Computed properties of Ag6ZnGa (P4/mmm)

The starting structure is a calculated one from the Alexandria database (agm005736785).

Method
The DFT code relaxed the cell in r2SCAN, with the DFT code's soft PAW datasets, plane waves to 500 eV, Gaussian smearing of 0.1 eV. A copy was also relaxed with the hybrid HSE06, PBEsol and the machine-learned potential PET-MAD-S 1.6.

Computing times, on virtual CPUs of a shared AMD EPYC server
Method | k-points | One run
r2SCAN | 10×10×5 | 74 s on 1 CPU
PBEsol | 10×10×5 | 55 s on 1 CPU
r2SCAN+SOC | 10×10×5 | 71 s on 2 CPUs
HISS | 8×8×4 | 48 s on 6 CPUs
HSE06 | 8×8×4 | 45 s on 6 CPUs
PET-MAD-S 1.6 | n/a | under 1 s on 1 CPU
One run is the wall time to compute the 8-atom cell from scratch, at fixed geometry with those k-points, plus any analysis of its bands, orbitals and charges, which differs between methods.

r2SCAN: This metal's shear constants change too much with the k-mesh or smearing to give. HSE06 tends to make a metal's bands too wide and its moments too large, so a GGA is often nearer to measurement. The density of states is a broadened average over interpolated bands, and can be 20% or more from the value at the Fermi level itself.

Structure
The crystal is tetragonal, P4/mmm (No. 123), with a = 4.105 Å, c = 7.924 Å. Its sites are Zn 1c (1/2, 1/2, 0); Ga 1d (1/2, 1/2, 1/2); Ag 1a (0, 0, 0), 1b (0, 0, 1/2), 4i (0, 1/2, 0.248).

Stability
At 0 K, PBEsol finds no imaginary vibration at the zone centre.

Properties
Formation energy (eV/atom): r2SCAN gives 0.007, HSE06 gives −0.021, PBEsol gives −0.033, PET-MAD-S 1.6 gives 0.007
Volume per atom (Å³): r2SCAN gives 16.69, HSE06 gives 17.12, PBEsol gives 16.18, PET-MAD-S 1.6 gives 16.77
Bulk modulus (GPa): r2SCAN gives 102, HSE06 gives 88, PBEsol gives 114, PET-MAD-S 1.6 gives 80
Density of states at E_F (states/eV per atom): r2SCAN gives 0.31, HSE06 gives 0.29, PBEsol gives 0.31
Shear modulus (GPa): PBEsol gives 26, PET-MAD-S 1.6 gives 24
Debye temperature from elasticity (K): PBEsol gives 216, PET-MAD-S 1.6 gives 204
Highest phonon at Γ (cm⁻¹): HSE06 gives 159, PBEsol gives 178, PET-MAD-S 1.6 gives 160

It has no band gap in r2SCAN. It has none in HISS or HSE06 either.